Relaxed structures: AgF

In AgF, a fraction x of the Ag atoms was replaced by Na. Every composition used one cell of 8 atoms with 4 of these sites, and the atoms and the lattice relaxed.

NaAgF2 (P4/mmm), relaxed in PBEsol (Quantum ESPRESSO):
{"group": "P4/mmm", "cell": {"a": 3.417, "c": 4.793}, "sites": [["Ag", "1d", 0.5, 0.5, 0.5], ["F", "1b", 0, 0, 0.5], ["F", "1c", 0.5, 0.5, 0], ["Na", "1a", 0, 0, 0]]}
